Relaxed structures: BeZn2Se2Te

Films of BeZn2Se2Te with (11-20) faces were cut to different thicknesses. Each has the bulk's composition, and bare surfaces. Indices refer to the conventional cell of the ordered crystal (P3m1). The in-plane lattice was held at the bulk's, and all atoms relaxed.

BeZn2Se2Te (P3m1), relaxed in HSE06:
{"group": "P3m1", "cell": {"a": 4.016, "c": 9.822}, "sites": [["Be", "1b", "1/3", "2/3", 0.3477], ["Se", "1b", "1/3", "2/3", 0.5735], ["Se", "1c", "2/3", "1/3", 0.9093], ["Te", "1a", 0, 0, 0.2652], ["Zn", "1a", 0, 0, 0.9955], ["Zn", "1c", "2/3", "1/3", 0.6588]]}

BeZn2Se2Te (P3m1), relaxed in r2SCAN+D3(BJ):
{"group": "P3m1", "cell": {"a": 3.983, "c": 9.735}, "sites": [["Be", "1b", "1/3", "2/3", 0.3477], ["Se", "1b", "1/3", "2/3", 0.575], ["Se", "1c", "2/3", "1/3", 0.9093], ["Te", "1a", 0, 0, 0.2638], ["Zn", "1a", 0, 0, 0.9948], ["Zn", "1c", "2/3", "1/3", 0.6595]]}

The (11-20) surface of BeZn2Se2Te (P3m1), 4.0 Å film, relaxed in HSE06:
12
Lattice="9.8223 0 0 0 6.9565 0 0 0 14.9895" pbc="T T F"
Se 4.321 1.006 6.324
Te 7.323 3.295 6.342
Se 1.017 5.618 6.311
Be 6.285 1.297 7.144
Zn 9.744 3.665 7.21
Zn 3.232 5.989 7.17
Zn 9.744 0.187 7.78
Zn 3.232 2.511 7.819
Be 6.285 4.775 7.845
Te 7.323 6.773 8.648
Se 1.017 2.139 8.679
Se 4.321 4.484 8.666

The (11-20) surface of BeZn2Se2Te (P3m1), 4.0 Å film, relaxed in PBEsol:
12
Lattice="9.722 0 0 0 6.8915 0 0 0 14.9895" pbc="T T F"
Se 4.268 0.99 6.318
Te 7.261 3.266 6.322
Se 1.006 5.565 6.308
Be 6.222 1.29 7.16
Zn 9.648 3.632 7.218
Zn 3.192 5.932 7.187
Zn 9.648 0.186 7.771
Zn 3.192 2.486 7.802
Be 6.222 4.735 7.83
Se 1.006 2.119 8.682
Se 4.268 4.436 8.671
Te 7.261 6.712 8.667

The (11-20) surface of BeZn2Se2Te (P3m1), 4.0 Å film, relaxed in r2SCAN:
12
Lattice="9.7886 0 0 0 6.9392 0 0 0 14.9895" pbc="T T F"
Se 4.297 0.995 6.333
Te 7.311 3.291 6.325
Se 1.013 5.605 6.323
Be 6.267 1.295 7.147
Zn 9.713 3.657 7.209
Zn 3.212 5.975 7.184
Zn 9.713 0.187 7.78
Zn 3.212 2.505 7.805
Be 6.267 4.765 7.842
Se 1.013 2.135 8.667
Se 4.297 4.464 8.657
Te 7.311 6.761 8.664

The (11-20) surface of BeZn2Se2Te (P3m1), 4.0 Å film, relaxed in r2SCAN+D3(BJ):
12
Lattice="9.7351 0 0 0 6.8986 0 0 0 14.9895" pbc="T T F"
Se 4.272 0.988 6.316
Te 7.269 3.28 6.311
Se 1.007 5.572 6.306
Be 6.234 1.289 7.142
Zn 9.661 3.632 7.21
Zn 3.196 5.933 7.183
Zn 9.661 0.183 7.78
Zn 3.196 2.484 7.807
Be 6.234 4.739 7.848
Se 1.007 2.123 8.683
Se 4.272 4.437 8.674
Te 7.269 6.73 8.679

The (11-20) surface of BeZn2Se2Te (P3m1), 6.0 Å film, relaxed in HSE06:
18
Lattice="9.8223 0 0 0 6.9565 0 0 0 16.9791" pbc="T T F"
Se 4.231 1.145 6.349
Se 0.902 5.775 6.338
Te 7.217 3.435 6.358
Be 6.278 1.329 6.926
Zn 9.737 3.657 6.883
Zn 3.223 5.986 6.864
Se 0.997 2.179 8.49
Zn 3.483 2.156 8.49
Se 4.273 4.512 8.49
Be 6.503 4.478 8.49
Zn 0.185 6.778 8.49
Te 7.325 6.808 8.49
Be 6.278 1.329 10.053
Zn 9.737 3.657 10.096
Zn 3.223 5.986 10.115
Se 4.231 1.145 10.63
Te 7.217 3.435 10.621
Se 0.902 5.775 10.642

The (11-20) surface of BeZn2Se2Te (P3m1), 6.0 Å film, relaxed in PBEsol:
18
Lattice="9.722 0 0 0 6.8915 0 0 0 16.9791" pbc="T T F"
Se 0.886 5.725 6.346
Se 4.172 1.14 6.353
Te 7.149 3.414 6.354
Be 6.213 1.322 6.95
Zn 9.636 3.632 6.935
Zn 3.177 5.943 6.916
Se 0.998 2.14 8.49
Zn 3.458 2.116 8.49
Be 6.451 4.423 8.49
Se 4.228 4.455 8.49
Zn 0.196 6.696 8.49
Te 7.269 6.734 8.49
Be 6.213 1.322 10.029
Zn 9.636 3.632 10.044
Zn 3.177 5.943 10.063
Se 4.172 1.14 10.626
Te 7.149 3.414 10.625
Se 0.886 5.725 10.633

The (11-20) surface of BeZn2Se2Te (P3m1), 6.0 Å film, relaxed in r2SCAN:
18
Lattice="9.7886 0 0 0 6.9392 0 0 0 16.9791" pbc="T T F"
Te 7.208 3.433 6.341
Se 0.901 5.757 6.349
Se 4.201 1.137 6.357
Be 6.257 1.328 6.915
Zn 9.706 3.654 6.909
Zn 3.203 5.977 6.896
Zn 3.464 2.143 8.49
Se 0.995 2.167 8.49
Se 4.25 4.49 8.49
Be 6.487 4.465 8.49
Zn 0.19 6.756 8.49
Te 7.312 6.798 8.49
Be 6.257 1.328 10.064
Zn 9.706 3.654 10.07
Zn 3.203 5.977 10.083
Se 4.201 1.137 10.622
Te 7.208 3.433 10.638
Se 0.901 5.757 10.63

The (11-20) surface of BeZn2Se2Te (P3m1), 6.0 Å film, relaxed in r2SCAN+D3(BJ):
18
Lattice="9.7351 0 0 0 6.8986 0 0 0 16.9791" pbc="T T F"
Te 7.165 3.421 6.336
Se 0.892 5.729 6.342
Se 4.174 1.135 6.35
Be 6.224 1.321 6.911
Zn 9.655 3.629 6.907
Zn 3.187 5.936 6.893
Zn 3.451 2.121 8.49
Se 0.99 2.152 8.49
Be 6.456 4.438 8.49
Se 4.227 4.462 8.49
Zn 0.191 6.709 8.49
Te 7.272 6.761 8.49
Be 6.224 1.321 10.068
Zn 9.655 3.629 10.072
Zn 3.187 5.936 10.086
Se 4.174 1.135 10.629
Te 7.165 3.421 10.643
Se 0.892 5.729 10.637

The (11-20) surface of BeZn2Se2Te (P3m1), 8.0 Å film, relaxed in HSE06:
24
Lattice="9.8223 0 0 0 6.9565 0 0 0 18.9686" pbc="T T F"
Se 4.228 1.141 6.3
Te 7.206 3.452 6.336
Se 0.909 5.77 6.285
Zn 3.198 6.023 6.943
Be 6.252 1.364 6.958
Zn 9.7 3.71 6.975
Zn 3.428 2.221 8.342
Zn 0.13 6.853 8.327
Be 6.47 4.532 8.4
Se 0.961 2.225 8.543
Se 4.249 4.549 8.537
Te 7.291 6.855 8.514
Se 4.249 1.071 10.431
Se 0.961 5.703 10.425
Te 7.291 3.377 10.454
Be 6.47 1.054 10.569
Zn 0.13 3.375 10.642
Zn 3.428 5.699 10.627
Zn 9.7 0.232 11.994
Zn 3.198 2.544 12.026
Be 6.252 4.842 12.011
Te 7.206 6.93 12.633
Se 0.909 2.292 12.684
Se 4.228 4.619 12.668

The (11-20) surface of BeZn2Se2Te (P3m1), 8.0 Å film, relaxed in PBEsol:
24
Lattice="9.722 0 0 0 6.8915 0 0 0 18.9686" pbc="T T F"
Se 4.167 1.136 6.315
Te 7.14 3.432 6.334
Se 0.893 5.722 6.307
Be 6.185 1.36 6.988
Zn 9.597 3.688 7.028
Zn 3.15 5.981 7.001
Zn 0.139 6.776 8.347
Zn 3.397 2.188 8.356
Be 6.415 4.482 8.404
Te 7.231 6.786 8.527
Se 0.955 2.194 8.555
Se 4.202 4.497 8.55
Se 4.202 1.051 10.419
Te 7.231 3.34 10.442
Se 0.955 5.64 10.413
Be 6.415 1.036 10.565
Zn 0.139 3.33 10.621
Zn 3.397 5.634 10.612
Zn 9.597 0.242 11.94
Zn 3.15 2.536 11.968
Be 6.185 4.806 11.981
Te 7.14 6.877 12.635
Se 0.893 2.276 12.662
Se 4.167 4.582 12.654

The (11-20) surface of BeZn2Se2Te (P3m1), 8.0 Å film, relaxed in r2SCAN:
24
Lattice="9.7886 0 0 0 6.9392 0 0 0 18.9686" pbc="T T F"
Se 4.196 1.136 6.316
Te 7.198 3.449 6.314
Se 0.907 5.755 6.305
Be 6.231 1.364 6.949
Zn 9.668 3.707 6.997
Zn 3.175 6.015 6.975
Zn 0.137 6.832 8.34
Zn 3.411 2.21 8.352
Be 6.451 4.519 8.391
Se 0.958 2.216 8.544
Se 4.225 4.53 8.539
Te 7.28 6.842 8.51
Se 4.225 1.061 10.43
Se 0.958 5.685 10.425
Te 7.28 3.372 10.458
Be 6.451 1.05 10.577
Zn 0.137 3.362 10.628
Zn 3.411 5.679 10.616
Zn 9.668 0.237 11.972
Zn 3.175 2.546 11.993
Be 6.231 4.834 12.02
Se 0.907 2.285 12.664
Se 4.196 4.605 12.652
Te 7.198 6.919 12.654

The (11-20) surface of BeZn2Se2Te (P3m1), 8.0 Å film, relaxed in r2SCAN+D3(BJ):
24
Lattice="9.7351 0 0 0 6.8986 0 0 0 18.9686" pbc="T T F"
Se 4.169 1.132 6.31
Te 7.155 3.436 6.312
Se 0.899 5.725 6.298
Be 6.197 1.358 6.951
Zn 9.617 3.683 7.003
Zn 3.158 5.977 6.98
Zn 0.138 6.787 8.338
Zn 3.395 2.191 8.352
Be 6.42 4.492 8.393
Se 4.202 4.502 8.546
Te 7.24 6.804 8.516
Se 0.953 2.202 8.552
Se 4.202 1.053 10.423
Se 0.953 5.651 10.417
Te 7.24 3.355 10.453
Be 6.42 1.043 10.575
Zn 0.138 3.338 10.63
Zn 3.395 5.64 10.617
Zn 9.617 0.234 11.966
Zn 3.158 2.528 11.989
Be 6.197 4.807 12.018
Se 0.899 2.275 12.67
Se 4.169 4.582 12.658
Te 7.155 6.886 12.656

The (11-20) surface of BeZn2Se2Te (P3m1), 9.9 Å film, relaxed in HSE06:
30
Lattice="9.8223 0 0 0 6.9565 0 0 0 20.9581" pbc="T T F"
Se 4.209 1.174 6.313
Te 7.19 3.474 6.339
Se 0.881 5.809 6.303
Be 6.239 1.382 6.942
Zn 9.69 3.728 6.931
Zn 3.18 6.047 6.905
Zn 3.43 2.227 8.39
Be 6.465 4.546 8.422
Zn 0.115 6.859 8.382
Se 0.961 2.229 8.475
Se 4.244 4.558 8.478
Te 7.279 6.866 8.485
Se 4.229 1.102 10.479
Be 6.453 1.087 10.479
Zn 0.111 3.396 10.479
Te 7.266 3.413 10.479
Se 0.924 5.742 10.479
Zn 3.395 5.722 10.479
Se 0.961 2.229 12.483
Be 6.465 4.546 12.536
Se 4.244 4.558 12.48
Te 7.279 6.866 12.473
Zn 3.43 2.227 12.568
Zn 0.115 6.859 12.576
Be 6.239 1.382 14.017
Zn 9.69 3.728 14.028
Zn 3.18 6.047 14.053
Se 4.209 1.174 14.645
Te 7.19 3.474 14.619
Se 0.881 5.809 14.655

The (11-20) surface of BeZn2Se2Te (P3m1), 9.9 Å film, relaxed in PBEsol:
30
Lattice="9.722 0 0 0 6.8915 0 0 0 20.9581" pbc="T T F"
Se 4.145 1.171 6.338
Te 7.123 3.455 6.348
Se 0.865 5.76 6.336
Be 6.171 1.38 6.978
Zn 9.586 3.706 6.999
Zn 3.133 6.006 6.977
Zn 3.397 2.196 8.413
Be 6.41 4.497 8.435
Zn 0.122 6.785 8.408
Se 0.955 2.198 8.5
Se 4.197 4.506 8.501
Te 7.219 6.797 8.5
Se 4.18 1.085 10.479
Be 6.396 1.071 10.479
Zn 0.117 3.36 10.479
Te 7.205 3.377 10.479
Se 0.916 5.683 10.479
Zn 3.36 5.663 10.479
Se 0.955 2.198 12.458
Zn 3.397 2.196 12.545
Se 4.197 4.506 12.457
Be 6.41 4.497 12.523
Te 7.219 6.797 12.458
Zn 0.122 6.785 12.55
Be 6.171 1.38 13.98
Zn 9.586 3.706 13.959
Zn 3.133 6.006 13.981
Se 4.145 1.171 14.62
Te 7.123 3.455 14.61
Se 0.865 5.76 14.622

The (11-20) surface of BeZn2Se2Te (P3m1), 9.9 Å film, relaxed in r2SCAN:
30
Lattice="9.7886 0 0 0 6.9392 0 0 0 20.9581" pbc="T T F"
Se 4.175 1.169 6.332
Te 7.182 3.471 6.317
Se 0.88 5.791 6.327
Be 6.217 1.384 6.932
Zn 3.158 6.039 6.946
Zn 9.657 3.724 6.961
Zn 3.41 2.218 8.402
Be 6.447 4.533 8.413
Zn 0.122 6.839 8.396
Se 0.956 2.221 8.486
Se 4.22 4.54 8.488
Te 7.268 6.853 8.478
Se 4.202 1.095 10.479
Be 6.432 1.082 10.479
Zn 0.117 3.388 10.479
Te 7.257 3.406 10.479
Se 0.925 5.725 10.479
Zn 3.382 5.705 10.479
Se 0.956 2.221 12.473
Se 4.22 4.54 12.47
Be 6.447 4.533 12.545
Te 7.268 6.853 12.48
Zn 3.41 2.218 12.556
Zn 0.122 6.839 12.562
Be 6.217 1.384 14.027
Zn 9.657 3.724 13.998
Zn 3.158 6.039 14.012
Se 4.175 1.169 14.626
Te 7.182 3.471 14.641
Se 0.88 5.791 14.631

The (11-20) surface of BeZn2Se2Te (P3m1), 9.9 Å film, relaxed in r2SCAN+D3(BJ):
30
Lattice="9.7351 0 0 0 6.8986 0 0 0 20.9581" pbc="T T F"
Se 4.148 1.167 6.333
Te 7.139 3.459 6.321
Se 0.87 5.763 6.327
Be 6.184 1.377 6.937
Zn 9.605 3.701 6.97
Zn 3.142 6.001 6.954
Zn 3.395 2.199 8.409
Be 6.415 4.506 8.421
Zn 0.122 6.795 8.402
Se 0.952 2.206 8.494
Se 4.198 4.511 8.496
Te 7.227 6.815 8.487
Se 4.18 1.088 10.479
Be 6.4 1.076 10.479
Zn 0.117 3.366 10.479
Te 7.218 3.387 10.479
Se 0.919 5.691 10.479
Zn 3.364 5.669 10.479
Se 0.952 2.206 12.464
Zn 3.395 2.199 12.549
Se 4.198 4.511 12.462
Be 6.415 4.506 12.538
Te 7.227 6.815 12.471
Zn 0.122 6.795 12.556
Be 6.184 1.377 14.021
Zn 9.605 3.701 13.988
Zn 3.142 6.001 14.004
Se 4.148 1.167 14.625
Te 7.139 3.459 14.637
Se 0.87 5.763 14.631
